Computed properties of Hg3SbS4 (P-43m)

Hg3SbS4 was built from Cu3SbS4 (P-43m) by replacing Cu by Hg.

The geometry is from r2SCAN (our DFT code, 500 eV cutoff) under symmetry constraints. Values from the hybrid HSE06 (our DFT code), PBEsol (our DFT code) and the machine-learned potential PET-OMAD-S follow a separate relaxation.

Computing times, on virtual CPUs of a shared AMD EPYC server
Method | k-points | One run
r2SCAN (our DFT code) | 6×6×6 | 48 s on 1 CPU
r2SCAN (VASP) | 6×6×6 | not given
PBEsol (our DFT code) | 6×6×6 | 23 s on 1 CPU
M11-L (VASP) | 6×6×6 | not given
LAK (VASP) | 6×6×6 | not given
HSE06 (our DFT code) | 6×6×6 | 60 s on 8 CPUs
PET-OMAD-S | n/a | under 1 s on 1 CPU
One run is the wall time to compute the 8-atom cell from scratch, at fixed geometry with those k-points, plus any analysis of its bands, orbitals and charges, which differs between methods.

A machine-learned potential finds that this structure, once disturbed, distorts and gains at least 75 meV per atom. r2SCAN: This metal's phonons change too much with the k-mesh or smearing to give. The formation energy's elemental references include the S8 molecule. HSE06 tends to make a metal's bands too wide and its moments too large, so a GGA is often nearer to measurement. The density of states is a broadened average over interpolated bands, and can be 20% or more from the value at the Fermi level itself.

data_Hg3SbS4
_symmetry_space_group_name_H-M 'P-43m'
_symmetry_Int_Tables_number 215
_cell_length_a 6.095
_cell_length_b 6.095
_cell_length_c 6.095
_cell_angle_alpha 90
_cell_angle_beta 90
_cell_angle_gamma 90
loop_
_atom_site_label
_atom_site_fract_x
_atom_site_fract_y
_atom_site_fract_z
S1 0.2533 0.2533 0.2533
Hg1 0 0.5 0.5
Sb1 0 0 0

Method | Formation energy (eV/atom) | Volume per atom (Å³) | Density of states at E_F (states/eV per atom) | Highest phonon at Γ (cm⁻¹)
r2SCAN | −0.017 | 28.30 | 0.62 | n/a
HSE06 | 0.009 | 28.23 | 0.61 | 216
PBEsol | −0.015 | 27.44 | 0.64 | n/a
PET-OMAD-S | −0.027 | 27.26 | n/a | 220

It has no band gap in r2SCAN, and the states at the Fermi level are mainly Hg s and S p. It has none in HSE06 either.

At 0 K, local-orbital optB88-vdW in the program CP2K finds it unstable against strain.